Relaxed structures: HfZrCN

Biaxial strain was applied to HfZrCN in the (0001) plane. Positive strain is tensile. The atoms and the rest of the lattice relaxed, so that the only stress is the imposed one.

HfZrCN (R3m), -0.75% biaxial strain in the (0001) plane, relaxed in PBEsol:
{"group": "R3m", "cell": {"a": 3.218, "c": 15.976}, "sites": [["C", "3a", 0, 0, 0.4986], ["Hf", "3a", 0, 0, 0.7509], ["N", "3a", 0, 0, 0.0015], ["Zr", "3a", 0, 0, 0.249]]}

HfZrCN (R3m), -2.25% biaxial strain in the (0001) plane, relaxed in PBEsol:
{"group": "R3m", "cell": {"a": 3.169, "c": 16.129}, "sites": [["C", "3a", 0, 0, 0.4985], ["Hf", "3a", 0, 0, 0.751], ["N", "3a", 0, 0, 0.0016], ["Zr", "3a", 0, 0, 0.2489]]}

HfZrCN (R3m), -2.25% biaxial strain in the (0001) plane, other dimensions held, relaxed in PBEsol:
{"group": "R3m", "cell": {"a": 3.169, "c": 15.901}, "sites": [["C", "3a", 0, 0, 0.4986], ["Hf", "3a", 0, 0, 0.7508], ["N", "3a", 0, 0, 0.0015], ["Zr", "3a", 0, 0, 0.2491]]}
